Relaxed structures: MgZn3SeTe3

One point defect at a time was put into MgZn3SeTe3: Zn-on-Te antisite (site 3 of 3); Se-on-Te antisite (site 3 of 3). The perfect cell has 32 atoms. Its lattice was held, and the atoms relaxed.

A neutral Zn-on-Te antisite (site 3 of 3) in MgZn3SeTe3 (R3m), 32-atom cell, spin-polarized, relaxed in r2SCAN (VASP):
{"group": "R3m", "cell": {"a": 8.601, "c": 42.051}, "sites": [["Mg", "3a", 0, 0, 0.3815], ["Mg", "9b", 0.1677, 0.3354, 0.7121], ["Se", "3a", 0, 0, 0.0642], ["Se", "9b", 0.001, 0.5005, 0.0633], ["Te", "3a", 0, 0, 0.5616], ["Te", "3a", 0, 0, 0.81], ["Te", "9b", 0.0001, 0.5001, 0.811], ["Te", "9b", 0.0004, 0.5002, 0.3126], ["Te", "9b", 0.1667, 0.3334, 0.896], ["Zn", "3a", 0, 0, 0.123], ["Zn", "3a", 0, 0, 0.3043], ["Zn", "3a", 0, 0, 0.6246], ["Zn", "3a", 0, 0, 0.8739], ["Zn", "9b", 0.0017, 0.5009, 0.1227], ["Zn", "9b", 0.0019, 0.5009, 0.8744], ["Zn", "9b", 0.1701, 0.3403, 0.9602]]}

A neutral Zn-on-Te antisite (site 3 of 3) in MgZn3SeTe3 (R3m), 32-atom cell, spin-polarized, relaxed in PBEsol (VASP):
{"group": "R3m", "cell": {"a": 8.554, "c": 41.813}, "sites": [["Mg", "3a", 0, 0, 0.3782], ["Mg", "9b", 0.1673, 0.3346, 0.7123], ["Se", "3a", 0, 0, 0.0646], ["Se", "9b", 0.0029, 0.5014, 0.0635], ["Te", "3a", 0, 0, 0.5616], ["Te", "3a", 0, 0, 0.8101], ["Te", "9b", 0, 0.5, 0.8112], ["Te", "9b", 0.0009, 0.5005, 0.3125], ["Te", "9b", 0.1669, 0.3337, 0.8962], ["Zn", "3a", 0, 0, 0.1233], ["Zn", "3a", 0, 0, 0.3044], ["Zn", "3a", 0, 0, 0.6244], ["Zn", "3a", 0, 0, 0.874], ["Zn", "9b", 0.0017, 0.5009, 0.8744], ["Zn", "9b", 0.0022, 0.5011, 0.1227], ["Zn", "9b", 0.1697, 0.3394, 0.9603]]}

A neutral Se-on-Te antisite (site 3 of 3) in MgZn3SeTe3 (R3m), 32-atom cell, relaxed in r2SCAN (VASP):
{"group": "R3m", "cell": {"a": 8.601, "c": 42.051}, "sites": [["Mg", "3a", 0, 0, 0.3753], ["Mg", "9b", 0.0009, 0.5005, 0.3796], ["Se", "3a", 0, 0, 0.064], ["Se", "3a", 0, 0, 0.3124], ["Se", "9b", 0.0035, 0.5017, 0.0634], ["Te", "3a", 0, 0, 0.5617], ["Te", "3a", 0, 0, 0.8111], ["Te", "9b", 0.1667, 0.3333, 0.1441], ["Te", "9b", 0.1668, 0.3336, 0.6462], ["Te", "9b", 0.1679, 0.3357, 0.8958], ["Zn", "3a", 0, 0, 0.1227], ["Zn", "3a", 0, 0, 0.6249], ["Zn", "3a", 0, 0, 0.875], ["Zn", "9b", 0.0001, 0.5, 0.8738], ["Zn", "9b", 0.0008, 0.5004, 0.1224], ["Zn", "9b", 0.1732, 0.3464, 0.9591]]}

A neutral Se-on-Te antisite (site 3 of 3) in MgZn3SeTe3 (R3m), 32-atom cell, relaxed in PBEsol (VASP):
{"group": "R3m", "cell": {"a": 8.554, "c": 41.813}, "sites": [["Mg", "3a", 0, 0, 0.375], ["Mg", "9b", 0.0011, 0.5005, 0.3795], ["Se", "3a", 0, 0, 0.0643], ["Se", "3a", 0, 0, 0.3118], ["Se", "9b", 0.004, 0.502, 0.0637], ["Te", "3a", 0, 0, 0.5618], ["Te", "3a", 0, 0, 0.8111], ["Te", "9b", 0.1667, 0.3333, 0.1443], ["Te", "9b", 0.1669, 0.3339, 0.6458], ["Te", "9b", 0.1677, 0.3355, 0.8957], ["Zn", "3a", 0, 0, 0.123], ["Zn", "3a", 0, 0, 0.6248], ["Zn", "3a", 0, 0, 0.8748], ["Zn", "9b", 0, 0.5, 0.8739], ["Zn", "9b", 0.0009, 0.5005, 0.1227], ["Zn", "9b", 0.1731, 0.3463, 0.9589]]}
